Hf2Si3Ge (Amm2)

Hf2Si3Ge was built from TiSi2 (Cmcm) by replacing Ti by W, then replacing 25% of the Si by Ge in an ordered pattern, then replacing W by Hf.

We optimised the atoms and lattice with plane-wave r2SCAN in VASP, keeping the symmetry. For comparison we relaxed it with PBEsol (VASP) and the machine-learned potential PET-OMAD-S.

Computing times, on virtual CPUs of a shared Intel Xeon server
Method | k-points | One run
r2SCAN (VASP) | 12×9×12 | not given
r2SCAN (GPAW) | 12×9×12 | 3.8 min on 8 CPUs
PBEsol (VASP) | 12×9×12 | not given
PET-OMAD-S | n/a | under 1 s on 1 CPU
One run is the wall time to compute the 6-atom cell from scratch, at fixed geometry with those k-points, plus any analysis of its bands, orbitals and charges, which differs between methods.

The cell's proportions changed by 35% as it relaxed. The density of states is a broadened average over interpolated bands, and can be 20% or more from the value at the Fermi level itself.

Property | r2SCAN | PBEsol | PET-OMAD-S
Formation energy (eV/atom) | −0.526 | −0.628 | −0.627
Volume per atom (Å³) | 16.57 | 16.26 | 16.30
Bulk modulus (GPa) | n/a | n/a | 129
Density of states at E_F (states/eV per atom) | 0.24 | 0.25 | n/a

It has no band gap in r2SCAN, and the states at the Fermi level are mainly Hf d and Si p.

At 0 K, PET-OMAD-S finds no imaginary vibration in a supercell of 24 atoms.

The crystal is orthorhombic (Amm2). Its primitive cell in POSCAR format:
Hf2Si3Ge
1.0
3.6798 0 0
0 0 3.6623
1.8399 -7.3757 0
Ge Si Hf
1 3 2
Direct
0.4451 0.75 0.1099
0.5578 0.25 0.8843
0.749 0.75 0.5019
0.2496 0.25 0.5009
0.1072 0.75 0.7856
0.8913 0.25 0.2174